Relaxed structures: ZrN

The amount of Li in ZrN was varied, by putting it in place of one Zr atom in cells of 54, 32 and 16 atoms. In each cell the atoms and the lattice relaxed.

Li substituting for Zr in ZrN (Fm-3m), 3.7% Li, relaxed in r2SCAN (our DFT code):
{"group": "Fm-3m", "cell": {"a": 13.735}, "sites": [["Li", "4a", 0, 0, 0], ["N", "4b", 0, 0, 0.5], ["N", "24e", 0, 0, 0.1684], ["N", "32f", 0.1667, 0.1667, 0.1667], ["N", "48i", 0, 0.1672, 0.3328], ["Zr", "24e", 0, 0, 0.3364], ["Zr", "32f", 0.1668, 0.1668, 0.3332], ["Zr", "48h", 0, 0.1643, 0.1643]]}

Li substituting for Zr in ZrN (Fm-3m), 3.7% Li, relaxed in PBEsol (our DFT code):
{"group": "Fm-3m", "cell": {"a": 13.634}, "sites": [["Li", "4a", 0, 0, 0], ["N", "4b", 0, 0, 0.5], ["N", "24e", 0, 0, 0.168], ["N", "32f", 0.1666, 0.1666, 0.1666], ["N", "48i", 0, 0.167, 0.333], ["Zr", "24e", 0, 0, 0.3358], ["Zr", "32f", 0.1669, 0.1669, 0.3331], ["Zr", "48h", 0, 0.1646, 0.1646]]}

Li substituting for Zr in ZrN (Fm-3m), 3.7% Li, relaxed in HSE06 (our DFT code):
{"group": "Fm-3m", "cell": {"a": 13.664}, "sites": [["Li", "4a", 0, 0, 0], ["N", "4b", 0, 0, 0.5], ["N", "24e", 0, 0, 0.1685], ["N", "32f", 0.1668, 0.1668, 0.1668], ["N", "48i", 0, 0.1672, 0.3328], ["Zr", "24e", 0, 0, 0.3367], ["Zr", "32f", 0.1669, 0.1669, 0.3331], ["Zr", "48h", 0, 0.1642, 0.1642]]}

Li substituting for Zr in ZrN (Fm-3m), 3.7% Li, relaxed in HISS (our DFT code):
{"group": "Fm-3m", "cell": {"a": 13.642}, "sites": [["Li", "4a", 0, 0, 0], ["N", "4b", 0, 0, 0.5], ["N", "24e", 0, 0, 0.1688], ["N", "32f", 0.1668, 0.1668, 0.1668], ["N", "48i", 0, 0.1673, 0.3327], ["Zr", "24e", 0, 0, 0.3368], ["Zr", "32f", 0.1668, 0.1668, 0.3332], ["Zr", "48h", 0, 0.1642, 0.1642]]}

Li substituting for Zr in ZrN (Fm-3m), 6.25% Li, relaxed in r2SCAN (our DFT code):
{"group": "Im-3m", "cell": {"a": 9.143}, "sites": [["Li", "2a", 0, 0, 0], ["N", "8c", 0.25, 0.25, 0.25], ["N", "12d", 0, 0.25, 0.5], ["N", "12e", 0, 0, 0.2513], ["Zr", "6b", 0, 0, 0.5], ["Zr", "24h", 0, 0.2478, 0.2478]]}

Li substituting for Zr in ZrN (Fm-3m), 6.25% Li, relaxed in PBEsol (our DFT code):
{"group": "Im-3m", "cell": {"a": 9.077}, "sites": [["Li", "2a", 0, 0, 0], ["N", "8c", 0.25, 0.25, 0.25], ["N", "12d", 0, 0.25, 0.5], ["N", "12e", 0, 0, 0.2507], ["Zr", "6b", 0, 0, 0.5], ["Zr", "24h", 0, 0.2479, 0.2479]]}

Li substituting for Zr in ZrN (Fm-3m), 6.25% Li, relaxed in HSE06 (our DFT code):
{"group": "Im-3m", "cell": {"a": 9.096}, "sites": [["Li", "2a", 0, 0, 0], ["N", "8c", 0.25, 0.25, 0.25], ["N", "12d", 0, 0.25, 0.5], ["N", "12e", 0, 0, 0.2513], ["Zr", "6b", 0, 0, 0.5], ["Zr", "24h", 0, 0.2479, 0.2479]]}

Li substituting for Zr in ZrN (Fm-3m), 6.25% Li, relaxed in HISS (our DFT code):
{"group": "Im-3m", "cell": {"a": 9.082}, "sites": [["Li", "2a", 0, 0, 0], ["N", "8c", 0.25, 0.25, 0.25], ["N", "12d", 0, 0.25, 0.5], ["N", "12e", 0, 0, 0.2518], ["Zr", "6b", 0, 0, 0.5], ["Zr", "24h", 0, 0.248, 0.248]]}

Li substituting for Zr in ZrN (Fm-3m), 12.5% Li, relaxed in r2SCAN (our DFT code):
{"group": "Fm-3m", "cell": {"a": 9.12}, "sites": [["Li", "4a", 0, 0, 0], ["N", "8c", 0.25, 0.25, 0.25], ["N", "24e", 0, 0, 0.2539], ["Zr", "4b", 0, 0, 0.5], ["Zr", "24d", 0, 0.25, 0.25]]}

Li substituting for Zr in ZrN (Fm-3m), 12.5% Li, relaxed in PBEsol (our DFT code):
{"group": "Fm-3m", "cell": {"a": 9.055}, "sites": [["Li", "4a", 0, 0, 0], ["N", "8c", 0.25, 0.25, 0.25], ["N", "24e", 0, 0, 0.2532], ["Zr", "4b", 0, 0, 0.5], ["Zr", "24d", 0, 0.25, 0.25]]}

Li substituting for Zr in ZrN (Fm-3m), 12.5% Li, relaxed in LDA (ABINIT):
{"group": "Fm-3m", "cell": {"a": 9.0}, "sites": [["Li", "4a", 0, 0, 0], ["N", "8c", 0.25, 0.25, 0.25], ["N", "24e", 0, 0, 0.253], ["Zr", "4b", 0, 0, 0.5], ["Zr", "24d", 0, 0.25, 0.25]]}

Li substituting for Zr in ZrN (Fm-3m), 12.5% Li, relaxed in MS2 (GPAW):
{"group": "Fm-3m", "cell": {"a": 9.084}, "sites": [["Li", "4a", 0, 0, 0], ["N", "8c", 0.25, 0.25, 0.25], ["N", "24e", 0, 0, 0.2534], ["Zr", "4b", 0, 0, 0.5], ["Zr", "24d", 0, 0.25, 0.25]]}

Li substituting for Zr in ZrN (Fm-3m), 12.5% Li, relaxed in HSE06 (our DFT code):
{"group": "Fm-3m", "cell": {"a": 9.076}, "sites": [["Li", "4a", 0, 0, 0], ["N", "8c", 0.25, 0.25, 0.25], ["N", "24e", 0, 0, 0.254], ["Zr", "4b", 0, 0, 0.5], ["Zr", "24d", 0, 0.25, 0.25]]}

Li substituting for Zr in ZrN (Fm-3m), 12.5% Li, relaxed in HISS (our DFT code):
{"group": "Fm-3m", "cell": {"a": 9.063}, "sites": [["Li", "4a", 0, 0, 0], ["N", "8c", 0.25, 0.25, 0.25], ["N", "24e", 0, 0, 0.2545], ["Zr", "4b", 0, 0, 0.5], ["Zr", "24d", 0, 0.25, 0.25]]}
